Computed properties of PbCP2H5I3 (Amm2)

PbCP2H5I3 was built from SnCN2H5I3 (Amm2) by replacing N by P, then replacing Sn by Pb.

r2SCAN: meta-GGA DFT (our DFT code), gave the structure
HSE06@PBE: hybrid DFT (GPAW), at the r2SCAN geometry
PBE: plane-wave DFT (our DFT code), relaxed for itself

Computing times, on virtual CPUs of a shared Intel Xeon (Granite Rapids) server
Method | k-points | One run
r2SCAN (our DFT code) | 4×4×4 | 2 min on 1 CPU
r2SCAN (VASP) | 4×4×4 | not given
PBE (our DFT code) | 4×4×4 | 1.8 min on 1 CPU
LAK (VASP) | 4×4×4 | not given
HSE06@PBE (GPAW) | 2×2×2 | not given
One run is the wall time to compute the 12-atom cell from scratch, at fixed geometry with those k-points, plus any analysis of its bands, orbitals and charges, which differs between methods.

A machine-learned potential finds that this structure, once disturbed, distorts and gains at least 122 meV per atom. Spin-orbit coupling is left out of the properties listed below, though the crystal holds I and Pb. The formation energy's elemental references include diamond-cubic C, the I2 molecule and orthorhombic P.

The crystal is orthorhombic (Amm2). Its primitive cell in POSCAR format:
PbCP2H5I3
1.0
7.1319 0 0
0 4.5918 4.6547
0 -4.5918 4.6547
H C P Pb I
5 1 2 1 3
Direct
0.7945 0.3092 0.3092
0.2055 0.3092 0.3092
0.6327 0.076 0.076
0.3673 0.076 0.076
0 0.9581 0.9581
0 0.0751 0.0751
0.7928 0.1598 0.1598
0.2072 0.1598 0.1598
0.5 0.6284 0.6284
0.5 0.6275 0.0947
0.5 0.0947 0.6275
0 0.5993 0.5993

At 0 K, PBE finds it unstable, with imaginary vibration at the zone centre (down to 762i cm⁻¹).

Band gap (eV): r2SCAN gives 1.12, HSE06@PBE gives 1.31, PBE gives 0.74
Formation energy (eV/atom): r2SCAN gives −0.069, PBE gives −0.024
Volume per atom (Å³): r2SCAN gives 25.41, PBE gives 25.91
Harmonic-mean electron mass (m_e): r2SCAN gives 0.325, PBE gives 0.291

In r2SCAN the gap is indirect; the valence edge is mainly P p and I p; the conduction edge is mainly Pb p. The machine-learned potential PET-OMAD-S has no result, as it relaxes the crystal to another structure.